Relaxed structures from a DFT study of P on O's site in PbTiO3 (P4mm)

They can include metastable forms and reference structures, such as a clean host or a free molecule. Learned potentials proposed many of the starting structures, and made any amorphous part.

A periodic cell (O68PPb23Ti23, charge +2, atomic moments summing to 0.6 μB), relaxed in r2SCAN:
115
Lattice="-11.5269 3.8423 0 0 -11.5269 4.4826 -3.8423 7.6846 8.9651" pbc="T T T"
O -9.669 3.835 1.478
O -3.861 -1.925 1.697
O -9.616 0.016 1.684
O -5.773 0.013 1.711
O -1.973 0.004 1.651
O -11.561 1.929 1.655
O -7.704 1.945 1.674
O -3.909 1.97 1.677
Ti -9.605 -1.896 2.147
Ti -5.77 -1.914 2.135
Ti -1.946 -1.915 2.139
Ti -2.023 1.938 2.099
Ti -9.633 1.951 2.089
Ti -5.802 1.926 2.155
O -9.451 -5.753 3.936
O -5.828 -5.758 3.918
O -1.958 -5.734 3.896
O -9.581 -1.878 3.908
O -5.795 -1.94 3.907
O -1.912 -1.901 3.901
O -5.769 1.901 3.916
O -1.955 1.912 3.857
O -9.614 1.997 3.852
Pb -7.648 -7.834 4.488
Pb -7.631 -3.682 4.498
Pb -11.71 -3.624 4.46
Pb -3.907 -7.632 4.602
Pb -3.853 -3.847 4.62
Pb -7.694 0.009 4.617
Pb -3.845 -0.008 4.605
Pb -11.534 0.051 4.605
Pb -11.546 3.797 4.606
Pb -3.822 3.809 4.632
Pb -7.591 3.658 4.698
Ti -9.887 -5.767 5.868
O -11.669 -5.741 6.029
O -9.658 -3.817 5.964
O -5.841 -7.628 6.212
O -1.963 -7.643 6.163
O -5.837 -3.877 6.215
O -1.922 -3.834 6.205
O -11.562 -1.91 6.154
O -7.686 -1.912 6.157
O -3.857 -1.95 6.197
O -9.63 0.005 6.181
O -5.747 -0.016 6.211
O -11.531 1.943 6.182
O -3.821 1.895 6.224
O -13.438 3.829 6.167
O -9.563 3.832 6.218
O -11.476 5.743 6.156
O -13.413 7.656 6.156
O -3.862 -5.733 6.257
O -7.669 1.866 6.278
O -5.726 3.798 6.269
O -7.653 5.748 6.334
Ti -9.619 -1.946 6.575
Ti -13.417 5.741 6.638
Ti -5.782 5.732 6.647
O -7.853 -5.759 6.705
Ti -1.927 -5.749 6.682
Ti -5.764 -1.923 6.654
Ti -1.939 -1.929 6.661
Ti -9.616 1.911 6.681
Ti -5.727 1.875 6.718
Ti -9.567 5.748 6.711
Ti -5.721 -5.755 6.75
P -8.926 -5.768 7.966
O -9.596 -2.002 8.335
O -13.421 -1.945 8.44
O -5.75 -1.908 8.414
O -13.457 1.924 8.419
O -9.63 1.898 8.434
O -5.737 5.746 8.424
O -13.413 5.754 8.396
O -13.414 9.573 8.365
O -5.691 -5.761 8.504
O -5.739 1.873 8.477
O -9.625 5.754 8.469
Pb -4.035 7.497 8.918
Pb -11.521 -3.834 9.082
Pb -3.831 -3.845 9.139
Pb -11.511 -0.007 9.072
Pb -7.702 0.021 9.097
Pb -3.835 -0.006 9.115
Pb -11.535 3.843 9.082
Pb -7.707 3.847 9.087
Pb -3.849 3.808 9.076
Pb -11.555 7.658 9.074
Pb -7.739 7.687 9.068
Pb -7.574 -3.68 9.168
O -11.507 -1.956 10.627
O -11.536 1.919 10.636
O -3.82 -5.776 10.689
O -9.561 -3.86 10.694
O -7.679 -1.879 10.719
O -3.813 -1.912 10.738
O -13.419 0.004 10.684
O -9.632 -0.014 10.673
O -5.749 0.013 10.696
O -7.708 1.91 10.67
O -3.844 1.926 10.693
O -13.432 3.839 10.69
O -9.621 3.84 10.68
O -5.781 3.848 10.657
O -11.533 5.766 10.675
O -5.723 -3.824 10.76
Ti -13.444 -1.94 11.087
Ti -9.611 -1.933 11.124
Ti -13.423 1.927 11.105
Ti -9.631 1.924 11.123
Ti -5.793 1.949 11.087
Ti -5.749 -1.879 11.179
O -9.667 -1.889 12.889
O -5.83 -1.865 12.924

A periodic cell (O68PPb23Ti23, charge +5), relaxed in r2SCAN:
115
Lattice="-11.5269 3.8423 0 0 -11.5269 4.4826 -3.8423 7.6846 8.9651" pbc="T T T"
O -1.934 0 1.633
O -11.524 1.946 1.632
O -3.855 1.937 1.628
O -7.704 1.957 1.614
O -3.84 -1.927 1.706
O -9.605 0.019 1.678
O -5.774 0.014 1.671
O -9.597 3.909 1.654
Ti -9.6 -1.887 2.118
Ti -5.751 -1.888 2.109
Ti -1.904 -1.899 2.116
Ti -1.971 1.924 2.103
Ti -9.61 1.965 2.096
Ti -5.782 1.95 2.064
O -5.797 1.969 3.832
O -9.645 -5.764 3.946
O -1.859 -5.757 3.871
O -9.573 -1.907 3.889
O -5.791 -1.897 3.884
O -1.874 -1.881 3.888
O -9.59 1.941 3.863
O -1.958 1.928 3.864
O -5.732 -5.741 4.005
Pb -7.664 -7.923 4.381
Pb -3.71 -7.843 4.421
Pb -11.658 -3.633 4.426
Pb -7.613 -3.579 4.383
Pb -3.642 -3.654 4.462
Pb -7.673 -0.014 4.596
Pb -3.834 0.04 4.583
Pb -11.458 0.05 4.587
Pb -11.562 3.8 4.613
Pb -3.839 3.781 4.565
Pb -7.714 3.488 4.734
Ti -9.826 -5.758 5.803
O -5.754 -7.669 5.992
Ti -5.51 -5.748 5.954
O -5.736 -3.836 6.024
O -1.914 -7.674 6.107
O -11.587 -5.764 6.106
O -3.746 -5.749 6.119
O -11.486 -1.94 6.143
O -7.669 -1.935 6.13
O -7.698 5.748 6.133
O -13.441 7.671 6.108
O -7.699 -5.76 6.159
O -9.585 -3.899 6.159
O -1.879 -3.827 6.181
O -3.808 -1.921 6.165
O -9.615 -0.011 6.219
O -5.74 -0.007 6.195
O -11.516 1.947 6.195
O -3.825 1.924 6.184
O -13.418 3.844 6.162
O -9.576 3.821 6.208
O -5.793 3.803 6.171
O -11.472 5.766 6.161
O -7.683 1.853 6.271
Ti -1.829 -5.757 6.617
Ti -9.574 -1.957 6.619
Ti -5.733 -1.933 6.599
Ti -5.827 5.73 6.609
Ti -13.407 5.753 6.62
Ti -1.91 -1.92 6.676
Ti -9.644 1.883 6.72
Ti -5.707 1.886 6.696
Ti -9.575 5.746 6.69
P -7.628 -5.779 7.709
O -6.103 -5.783 7.988
O -13.471 9.612 8.315
O -13.382 -1.958 8.376
O -5.773 -1.967 8.363
O -9.572 -1.948 8.387
O -13.443 1.909 8.44
O -13.428 5.763 8.378
O -5.783 5.765 8.375
O -9.637 1.894 8.475
O -5.73 1.897 8.453
O -9.585 5.748 8.45
Pb -4.026 7.51 8.899
Pb -3.841 -3.834 9.043
Pb -11.552 7.642 9.046
Pb -7.724 7.658 9.05
Pb -11.57 -3.826 9.064
Pb -11.518 -0.002 9.068
Pb -3.823 0.01 9.05
Pb -7.68 0.073 9.082
Pb -11.517 3.845 9.081
Pb -7.687 3.849 9.092
Pb -3.815 3.821 9.05
Pb -7.707 -3.52 9.188
O -3.897 -5.776 10.598
O -9.569 -3.848 10.649
O -5.787 -3.845 10.627
O -3.818 -1.952 10.631
O -11.542 -1.939 10.637
O -13.463 0.004 10.626
O -3.825 1.921 10.649
O -7.689 -1.86 10.697
O -9.634 0.016 10.719
O -5.735 -0.002 10.665
O -11.536 1.913 10.733
O -7.704 1.913 10.693
O -13.455 3.822 10.675
O -9.615 3.822 10.704
O -5.762 3.856 10.661
O -11.526 5.748 10.657
Ti -13.501 -1.933 11.035
Ti -9.658 -1.914 11.1
Ti -5.704 -1.909 11.087
Ti -13.432 1.927 11.052
Ti -9.593 1.934 11.138
Ti -5.742 1.948 11.068
O -5.745 -1.908 12.846
O -9.671 -1.925 12.863

A periodic cell (O68PPb23Ti23, charge +4, atomic moments summing to 0.7 μB), relaxed in r2SCAN:
115
Lattice="-11.5269 3.8423 0 0 -11.5269 4.4826 -3.8423 7.6846 8.9651" pbc="T T T"
O -1.936 -0.001 1.631
O -11.533 1.936 1.62
O -3.852 1.934 1.605
O -7.708 1.961 1.619
O -9.62 3.887 1.568
O -3.843 -1.92 1.704
O -9.603 0.025 1.664
O -5.773 0.012 1.656
Ti -5.779 1.947 2.045
Ti -9.601 -1.882 2.115
Ti -5.754 -1.886 2.117
Ti -1.908 -1.897 2.115
Ti -1.967 1.934 2.092
Ti -9.619 1.958 2.082
O -9.619 1.952 3.846
O -5.766 1.962 3.812
O -9.687 -5.754 3.914
O -1.87 -5.742 3.875
O -9.587 -1.888 3.882
O -5.782 -1.878 3.888
O -1.869 -1.88 3.885
O -1.977 1.937 3.854
O -5.714 -5.738 4.008
Pb -7.678 -7.903 4.384
Pb -3.731 -7.828 4.424
Pb -11.655 -3.614 4.432
Pb -7.616 -3.594 4.404
Pb -3.661 -3.661 4.479
Pb -7.665 0.015 4.607
Pb -11.46 0.06 4.585
Pb -3.833 0.055 4.574
Pb -11.547 3.799 4.609
Pb -3.841 3.779 4.56
Pb -7.693 3.548 4.679
Ti -9.835 -5.765 5.774
O -5.751 -7.681 5.969
Ti -5.535 -5.758 6.01
O -7.711 -5.737 5.993
O -5.73 -3.818 6.015
O -1.915 -7.662 6.12
O -11.584 -5.771 6.14
O -9.61 -3.881 6.108
O -11.498 -1.922 6.149
O -7.671 -1.924 6.134
O -11.47 5.778 6.147
O -7.691 5.767 6.116
O -13.44 7.674 6.091
O -3.761 -5.748 6.155
O -1.888 -3.821 6.191
O -3.798 -1.905 6.156
O -9.617 -0.004 6.202
O -5.732 0.005 6.178
O -3.827 1.931 6.177
O -11.514 1.953 6.187
O -9.579 3.831 6.21
O -5.777 3.812 6.199
O -13.41 3.852 6.16
O -7.679 1.846 6.302
Ti -1.839 -5.749 6.629
Ti -9.578 -1.949 6.607
Ti -5.722 -1.921 6.582
Ti -5.826 5.732 6.622
Ti -13.41 5.758 6.606
Ti -13.431 1.93 6.671
Ti -9.62 1.894 6.711
Ti -5.729 1.9 6.7
Ti -9.572 5.75 6.68
P -7.757 -5.686 7.589
O -6.198 -5.795 7.927
O -5.733 -1.941 8.347
O -13.48 9.595 8.297
O -13.381 -1.949 8.389
O -9.582 -1.94 8.374
O -13.444 1.925 8.438
O -9.583 5.75 8.44
O -13.419 5.778 8.364
O -5.791 5.752 8.388
O -9.631 1.897 8.467
O -5.742 1.897 8.461
Pb -4.026 7.499 8.89
Pb -3.845 0.015 9.043
Pb -3.822 3.82 9.04
Pb -11.553 7.644 9.035
Pb -11.551 -3.812 9.061
Pb -3.85 -3.816 9.053
Pb -11.507 -0.004 9.074
Pb -7.685 0.071 9.107
Pb -7.694 3.848 9.096
Pb -11.514 3.852 9.084
Pb -7.724 7.657 9.051
Pb -7.659 -3.503 9.194
O -3.897 -5.775 10.589
O -11.538 -1.933 10.63
O -3.821 -1.93 10.612
O -13.467 0.013 10.616
O -3.825 1.941 10.648
O -9.573 -3.834 10.666
O -5.747 -3.828 10.703
O -9.649 0.025 10.721
O -5.714 0.012 10.675
O -11.538 1.931 10.73
O -7.702 1.908 10.694
O -13.456 3.839 10.661
O -9.611 3.83 10.707
O -5.774 3.858 10.658
O -11.525 5.757 10.654
O -7.679 -1.8 10.816
Ti -13.499 -1.931 11.017
Ti -13.444 1.942 11.028
Ti -9.639 -1.922 11.123
Ti -5.712 -1.894 11.138
Ti -5.741 1.956 11.071
Ti -9.598 1.936 11.155
O -9.687 -1.936 12.885
O -5.705 -1.88 12.896

A periodic cell (O68PPb23Ti23, charge +7), relaxed in r2SCAN:
115
Lattice="-11.5269 3.8423 0 0 -11.5269 4.4826 -3.8423 7.6846 8.9651" pbc="T T T"
O -3.824 -1.919 1.565
O -1.98 0.047 1.604
O -11.537 1.947 1.634
O -3.928 2.04 1.627
O -9.577 3.824 1.648
O -9.646 -0.013 1.694
O -5.752 0.043 1.692
O -7.722 1.914 1.667
O -7.718 -1.925 1.808
Ti -5.688 -1.874 1.994
Ti -1.926 -1.893 2.026
Ti -2.041 1.967 2.049
Ti -9.653 -1.897 2.142
Ti -9.636 1.902 2.117
Ti -5.812 1.963 2.093
Pb -7.451 -3.645 3.8
O -5.608 -1.993 3.775
O -1.964 -1.938 3.814
O -2.013 1.929 3.813
O -9.661 -5.963 3.942
O -1.949 -5.771 3.851
O -5.805 -5.678 3.874
O -9.649 1.926 3.878
O -5.767 1.974 3.857
O -1.942 -9.447 3.998
O -9.689 -1.824 3.971
Pb -7.675 -7.889 4.376
Pb -3.712 -3.756 4.403
Pb -11.814 -3.669 4.369
Pb -11.637 0.224 4.435
Pb -7.558 0.216 4.369
Pb -3.894 -7.563 4.55
Pb -3.786 0.064 4.508
Pb -11.588 3.845 4.615
Pb -7.665 3.848 4.613
Pb -3.807 3.791 4.596
O -9.227 -4.025 5.558
O -7.581 -1.83 5.7
Ti -9.926 -5.973 5.842
Ti -9.564 -1.729 5.934
O -2.011 -7.584 6.122
O -11.617 -5.656 6.146
O -1.855 -3.849 6.122
O -5.712 0.064 6.134
O -11.557 1.962 6.126
O -3.945 -2.126 6.172
O -11.432 -2.029 6.178
O -9.598 0.029 6.177
O -1.995 -0.043 6.165
O -7.681 1.932 6.153
O -3.838 1.945 6.219
O -5.764 3.816 6.229
O -9.616 3.89 6.167
O -11.525 5.727 6.194
O -13.396 7.656 6.16
O -5.972 -7.534 6.254
O -3.912 -5.565 6.315
O -9.601 7.659 6.282
O -7.686 5.712 6.385
Ti -5.817 -1.735 6.515
O -6.917 -4.209 6.587
Ti -1.974 -1.951 6.645
Ti -9.619 1.995 6.603
Ti -1.849 -5.726 6.654
Ti -5.76 1.942 6.678
Ti -13.463 5.736 6.668
Ti -5.732 5.668 6.679
Ti -5.65 -5.814 6.807
Ti -9.636 5.764 6.785
P -8.442 -4.053 6.895
O -8.939 -5.383 7.508
O -8.981 -2.791 7.604
O -5.905 -1.85 8.267
O -13.382 9.638 8.344
O -13.39 -1.918 8.406
O -13.466 1.87 8.402
O -5.792 1.862 8.444
O -9.642 1.963 8.354
O -13.449 5.735 8.43
O -9.694 5.741 8.545
O -5.682 5.69 8.459
O -5.718 -5.82 8.565
Pb -4.057 7.433 8.789
Pb -11.546 3.815 9.046
Pb -7.715 3.806 9.012
Pb -3.842 3.777 9.038
Pb -7.725 7.734 9.03
Pb -11.57 -3.878 9.107
Pb -3.825 -3.842 9.101
Pb -11.548 0.034 9.052
Pb -7.657 -0.016 9.06
Pb -3.869 -0.02 9.058
Pb -11.592 7.645 9.071
Pb -7.483 -3.858 9.524
O -11.48 -1.944 10.602
O -13.436 -0.008 10.596
O -5.778 -0.008 10.641
O -7.701 1.898 10.624
O -9.645 3.824 10.636
O -3.818 -5.786 10.733
O -3.843 -1.907 10.69
O -9.617 -0.047 10.684
O -11.558 1.888 10.66
O -3.849 1.883 10.656
O -5.766 3.839 10.652
O -7.691 -1.91 10.798
O -13.434 3.829 10.799
O -5.669 -3.835 10.932
Ti -5.797 1.951 11.027
Ti -13.432 -1.947 11.056
Ti -13.476 1.898 11.091
Ti -9.603 1.89 11.074
Ti -9.629 -1.92 11.206
Ti -5.755 -1.859 11.21
O -9.711 -1.846 12.973

A periodic cell (O68PPb23Ti23, charge +6, atomic moments summing to 0.8 μB), relaxed in r2SCAN:
115
Lattice="-11.5269 3.8423 0 0 -11.5269 4.4826 -3.8423 7.6846 8.9651" pbc="T T T"
O -1.891 -0.004 1.653
O -11.517 1.893 1.688
O -7.707 1.893 1.683
O -3.875 1.907 1.687
O -1.919 -3.869 1.761
O -7.708 -1.95 1.843
O -3.854 -1.921 1.758
O -9.621 -0.082 1.833
O -5.791 -0.02 1.769
O -9.603 3.814 1.768
Ti -1.941 1.915 2.044
Ti -1.92 -1.922 2.122
Ti -5.774 1.909 2.121
Ti -5.753 -1.912 2.235
Ti -9.615 1.829 2.162
Ti -9.606 -1.961 2.335
O -1.937 1.882 3.826
O -1.934 -5.795 3.946
O -1.842 -1.886 3.897
O -9.609 1.891 3.917
O -5.832 1.991 3.894
O -1.958 -9.561 4.013
O -5.769 -5.746 3.974
O -5.76 -1.93 4.011
O -9.601 -5.72 4.158
O -9.612 -1.987 4.168
Pb -11.766 -3.813 4.443
Pb -7.455 -3.816 4.447
Pb -7.609 -7.899 4.459
Pb -3.853 -7.702 4.538
Pb -11.645 0.174 4.472
Pb -7.573 0.209 4.468
Pb -3.795 -3.802 4.562
Pb -3.77 0.086 4.566
Pb -11.59 3.871 4.576
Pb -7.639 3.863 4.603
Pb -3.978 3.877 4.626
O -5.818 -7.715 6.052
Ti -9.613 -5.96 6.142
O -3.841 -5.772 6.097
O -11.494 -5.656 6.115
O -7.737 -5.622 6.135
O -1.899 -3.825 6.131
O -11.498 -2.033 6.133
O -3.81 -1.869 6.144
O -5.833 0.036 6.106
O -11.514 1.945 6.143
O -1.958 -7.677 6.156
O -5.726 -3.833 6.191
O -7.741 -2.058 6.153
Ti -9.607 -1.714 6.159
O -3.86 1.881 6.242
O -7.705 1.964 6.178
O -5.785 3.847 6.218
O -13.401 3.859 6.169
O -9.628 3.894 6.206
O -11.523 5.838 6.189
O -7.688 5.806 6.201
O -9.605 0.039 6.274
O -13.532 7.675 6.257
Ti -5.75 -5.824 6.435
Ti -1.937 -5.74 6.54
Ti -5.72 -1.841 6.472
Ti -1.904 -1.9 6.627
Ti -9.62 5.713 6.65
Ti -5.755 1.919 6.685
Ti -9.61 2.005 6.665
Ti -13.443 5.746 6.706
Ti -5.795 5.741 6.747
O -9.668 -5.114 8.023
O -9.663 -2.51 8.06
O -5.739 -5.947 8.235
O -1.986 -5.685 8.327
O -5.723 -1.762 8.271
O -13.427 1.869 8.398
O -9.643 1.98 8.416
O -9.636 5.822 8.397
O -5.786 1.851 8.45
O -13.434 5.715 8.459
O -5.763 5.721 8.508
O -13.452 9.56 8.485
P -9.182 -3.823 8.689
Pb -6.671 -3.852 8.761
Pb -12.09 -3.835 8.918
Pb -3.983 7.523 8.971
Pb -3.548 -3.836 9.134
Pb -7.602 0.015 9.087
Pb -3.828 -0.035 9.149
Pb -11.542 0.058 9.141
Pb -3.829 3.745 9.135
Pb -7.709 3.817 9.134
Pb -11.567 7.574 9.126
Pb -7.74 7.652 9.093
Pb -11.548 3.832 9.166
O -9.62 -3.836 10.185
O -3.857 -5.75 10.732
O -11.537 -1.961 10.691
O -7.694 -1.956 10.675
O -9.627 -0.024 10.726
O -5.776 -0.025 10.696
O -7.702 1.887 10.692
O -3.806 -1.91 10.8
O -13.415 0.014 10.769
O -11.547 1.9 10.754
O -3.816 1.866 10.792
O -9.617 3.837 10.755
O -5.708 -3.84 10.874
O -13.422 3.82 10.854
Ti -9.612 -1.867 11.102
Ti -5.774 1.918 11.142
Ti -13.459 -1.961 11.213
Ti -5.805 -1.923 11.214
Ti -9.601 1.935 11.17
Ti -13.458 1.946 11.3
O -9.656 -2.014 12.851

A periodic cell (O35PPb12Ti12, charge +7), relaxed in r2SCAN:
60
Lattice="7.6846 -3.8423 4.4826 3.8423 7.6846 -4.4826 -3.8423 7.6846 4.4826" pbc="T T T"
O 3.81 5.826 -2.721
Ti 5.617 5.684 -2.323
O 5.682 5.645 -0.565
O 1.907 9.676 -0.579
O 1.916 5.765 -0.472
O 1.899 1.937 -0.41
Pb 3.709 11.538 -0.104
Pb 3.949 3.988 -0.03
Pb 3.777 7.665 0.047
Pb 7.653 3.886 0.069
Pb -0.003 7.78 0.07
Pb 7.67 7.658 0.37
Ti 1.771 2.03 1.446
O 5.784 7.731 1.632
O 3.857 9.58 1.618
O 2.034 11.587 1.649
O 3.829 5.834 1.666
O 7.635 5.812 1.684
O 1.836 7.721 1.731
O 7.624 1.842 1.829
O 0.002 1.861 1.762
O 1.989 3.784 1.813
O 9.523 3.826 1.759
O 5.657 3.881 1.771
O -0.033 5.782 1.752
O -0.038 9.659 1.811
O 3.811 1.642 1.887
O 5.428 0.05 2.055
O 2.172 0.082 2.06
Ti 1.95 5.744 2.084
Ti 9.576 5.718 2.142
Ti 1.986 9.657 2.106
P 3.803 0.062 2.205
Ti 9.557 1.93 2.244
Ti 5.692 5.815 2.173
Ti 5.688 9.647 2.182
Ti 5.845 2.101 2.26
Pb 0.164 7.648 3.668
O -1.903 5.763 3.887
O 1.883 5.858 3.858
O 5.688 5.857 3.941
O 1.939 9.61 3.87
O 5.716 9.632 3.948
O 5.778 -2.06 3.964
O 5.792 2.059 4.026
Pb 7.471 0.221 4.462
Pb 3.874 7.729 4.522
Pb 7.455 11.396 4.48
Pb 3.889 3.939 4.572
Pb 7.619 7.667 4.552
O 5.69 0.009 6.116
O 3.765 1.935 6.106
O 1.817 3.869 6.176
O 3.806 5.862 6.243
O 5.752 7.711 6.244
O 5.714 3.93 6.279
O -0.044 6.172 6.332
Ti 5.713 1.985 6.605
Ti 2.004 5.658 6.69
Ti 5.749 5.858 6.675

A periodic cell (O35PPb12Ti12, charge +7), relaxed in HSE06:
60
Lattice="7.6846 -3.8423 4.4826 3.8423 7.6846 -4.4826 -3.8423 7.6846 4.4826" pbc="T T T"
O 3.855 5.756 -2.737
Ti 5.921 5.734 -2.563
O 5.989 5.756 -0.842
O 1.836 9.508 -0.658
Pb 4.086 4.115 -0.614
O 2.056 1.762 -0.463
O 1.924 5.919 -0.514
Pb 3.982 7.829 -0.066
Pb 7.699 3.861 -0.009
Pb 7.687 7.698 0.083
Pb 3.86 11.413 0.072
Pb 0.009 11.479 0.102
O 2.313 3.677 1.111
O 3.99 5.881 1.198
Ti 1.66 1.687 1.404
O 2.139 -0.034 1.512
Ti 1.942 5.922 1.461
O 9.569 3.792 1.615
O 1.978 11.482 1.618
O -0.058 1.833 1.655
O 7.473 5.548 1.747
O 0.125 5.591 1.705
O 1.914 7.677 1.706
O 5.813 7.773 1.725
O 3.882 9.561 1.735
O -0.032 9.657 1.727
O 5.575 0.055 1.835
O 7.588 2.029 1.87
O 4.629 3.477 2.138
Ti 9.443 5.692 2.11
Ti 5.671 6.001 2.148
Ti 9.585 1.968 2.17
Ti -1.888 5.642 2.238
Ti 1.972 9.613 2.159
Ti 5.846 1.803 2.281
Ti -1.873 9.621 2.267
P 3.113 3.645 2.446
Ti 5.721 9.602 2.36
O 2.596 2.308 3.04
O 2.59 4.918 3.136
O 5.6 5.878 3.894
O 1.854 9.674 3.877
O 5.534 -1.902 3.999
O 5.8 1.794 4.027
O -1.748 5.637 3.965
O 5.649 9.522 4.108
Pb 0.096 7.465 4.267
Pb 7.434 0.05 4.475
Pb 7.529 4.041 4.507
Pb 7.488 11.25 4.453
Pb 3.916 7.62 4.696
Pb 3.995 3.788 5.119
O 0.154 5.661 5.926
O 5.701 -0.086 6.187
O 5.899 3.818 6.384
O 3.823 5.78 6.381
O 5.696 7.712 6.364
O 3.878 1.895 6.52
O 1.944 3.797 6.454
Ti 1.886 5.733 6.76

A periodic cell (O35PPb12Ti12, charge +6, net moment 1 μB), relaxed in HSE06:
60
Lattice="7.6846 -3.8423 4.4826 3.8423 7.6846 -4.4826 -3.8423 7.6846 4.4826" pbc="T T T"
O 3.782 5.777 -2.658
Ti 5.772 5.714 -2.249
Ti 1.902 5.77 -2.176
O 1.835 9.592 -0.678
O 5.749 5.754 -0.523
O 1.871 5.81 -0.363
O 1.887 1.961 -0.317
Pb 4.034 3.849 -0.053
Pb 3.889 7.786 0
Pb 0.153 8 0.007
Pb 3.297 11.484 0
Pb 7.751 3.803 0.109
Pb -0.157 11.529 0.23
O 5.719 7.733 1.539
O 5.737 -0.072 1.566
O -0.007 1.987 1.639
O 3.771 1.982 1.581
O 3.765 5.687 1.562
O 7.682 5.775 1.567
Ti 1.887 1.715 1.651
O 7.716 1.873 1.699
O 5.754 3.834 1.68
O 9.573 3.81 1.743
O 0.017 5.665 1.652
Ti 1.882 5.97 1.67
O 3.808 9.643 1.693
O 1.904 -0.035 1.75
O 1.906 7.729 1.75
O -0.027 9.6 1.803
O 1.83 11.521 1.839
Ti 5.773 1.891 1.928
Ti 5.8 5.797 1.93
Ti 9.595 5.77 2.041
Ti 5.768 9.527 2.074
Ti 1.941 9.657 2.285
Ti -1.959 9.604 2.372
O 1.853 2.568 3.506
O 1.864 5.179 3.535
O 5.731 1.773 3.689
O 5.819 5.889 3.689
O 5.75 -1.93 3.831
O 5.804 9.602 3.791
O -2.025 5.706 3.918
O 1.944 9.606 4.013
P 2.328 3.864 4.168
Pb 7.425 0.091 4.436
Pb 4.82 3.844 4.355
Pb 3.895 0.028 4.509
Pb 0.02 7.518 4.505
Pb 7.54 11.339 4.549
Pb 3.968 7.65 4.643
O 1.9 3.852 5.671
O 5.714 0.011 6.111
O 3.833 1.972 6.106
O -0.029 5.718 6.173
O 3.886 5.733 6.234
O 5.819 3.861 6.443
O 5.747 7.683 6.352
Ti 1.928 5.82 6.598
Ti 5.694 1.905 6.668

A periodic cell (O35PPb12Ti12, charge +5), relaxed in HSE06:
60
Lattice="7.6846 -3.8423 4.4826 3.8423 7.6846 -4.4826 -3.8423 7.6846 4.4826" pbc="T T T"
O 3.85 5.746 -2.799
Ti 5.753 5.849 -2.374
O 1.988 5.82 -0.598
O 5.753 5.792 -0.639
O 1.923 9.553 -0.565
O 1.874 1.961 -0.458
Pb 3.88 4.109 -0.064
Pb 7.778 3.981 -0.004
Pb -0.002 7.728 0.2
Pb 3.747 7.688 0.204
Pb 0.051 11.466 0.179
Pb 3.786 11.497 0.21
Pb 7.555 7.437 0.372
Ti 1.663 1.941 1.37
Ti 5.987 1.933 1.534
O 5.724 0.014 1.559
O -0.108 1.977 1.595
O 5.74 3.831 1.576
O 1.872 0.083 1.695
O 3.777 1.946 1.704
O 7.73 1.9 1.708
O 1.86 3.807 1.652
O 9.604 3.844 1.671
O 3.803 5.738 1.692
O -0.094 5.773 1.692
O 1.896 7.693 1.738
O 7.633 5.695 1.778
O 5.733 7.647 1.827
O -0.014 9.574 1.828
O 3.836 9.584 1.806
O 1.92 11.481 1.751
Ti 1.864 5.694 2.122
Ti 9.665 1.942 2.153
Ti 5.677 5.68 2.221
Ti 9.554 5.731 2.201
Ti -1.885 9.638 2.214
Ti 1.952 9.603 2.249
Ti 5.754 9.579 2.285
P 3.849 1.932 3.245
O 5.373 1.913 3.524
O 5.62 -1.805 3.893
O 1.856 5.718 3.852
O -1.937 5.725 3.968
O 5.67 5.668 3.955
O 1.959 9.607 4.046
O 5.771 9.596 4.009
Pb 0.072 7.445 4.4
Pb 7.416 0.159 4.53
Pb 4 7.558 4.521
Pb 7.528 11.363 4.495
Pb 3.776 4.085 4.892
O -0.036 5.777 6.117
O 5.668 0.01 6.204
O 3.779 1.941 6.238
O 5.773 7.65 6.231
O 1.881 3.862 6.292
O 5.69 3.878 6.287
O 3.82 5.83 6.275
Ti 5.687 1.914 6.725
Ti 1.846 5.842 6.651

A periodic cell (O35PPb12Ti12, charge +4, net moment 1 μB), relaxed in HSE06:
60
Lattice="7.6846 -3.8423 4.4826 3.8423 7.6846 -4.4826 -3.8423 7.6846 4.4826" pbc="T T T"
O 3.847 5.75 -2.791
Ti 5.756 5.82 -2.377
O 1.977 5.815 -0.583
O 5.763 5.789 -0.644
O 1.911 9.554 -0.558
O 1.874 1.963 -0.433
Pb 7.756 3.988 0.02
Pb 3.875 4.07 -0.039
Pb -0.003 7.734 0.222
Pb 3.755 7.681 0.21
Pb 0.039 11.454 0.197
Pb 3.797 11.494 0.209
Pb 7.562 7.508 0.304
Ti 1.67 1.898 1.411
O 5.729 -0.015 1.514
O 3.804 2.005 1.507
O 1.87 0.044 1.646
Ti 5.968 1.913 1.566
O -0.115 1.954 1.61
O 5.775 3.834 1.572
O 7.726 1.871 1.729
O 1.831 3.802 1.658
O 9.59 3.838 1.679
O 3.809 5.725 1.689
O -0.095 5.78 1.698
O 1.909 7.686 1.739
O 1.932 11.489 1.75
O 7.639 5.706 1.782
O 5.72 7.655 1.827
O 0.008 9.579 1.831
O 3.841 9.586 1.779
Ti 1.868 5.679 2.117
Ti 9.657 1.936 2.169
Ti 5.703 5.694 2.207
Ti 9.535 5.739 2.205
Ti -1.91 9.636 2.259
Ti 1.949 9.596 2.252
Ti 5.752 9.581 2.288
P 3.758 2.085 3.09
O 5.291 1.84 3.455
O 1.853 5.705 3.844
O 5.615 -1.796 3.903
O 5.7 5.681 3.942
O -1.94 5.711 3.977
O 1.995 9.602 4.034
O 5.765 9.582 4.013
Pb 0.072 7.462 4.414
Pb 7.427 0.147 4.55
Pb 4 7.564 4.545
Pb 7.518 11.352 4.514
Pb 3.792 4.086 4.871
O -0.03 5.773 6.116
O 5.687 0.015 6.227
O 3.78 1.953 6.244
O 5.803 7.661 6.236
O 1.868 3.864 6.325
O 5.717 3.889 6.329
O 3.847 5.88 6.382
Ti 5.689 1.909 6.739
Ti 1.861 5.83 6.664
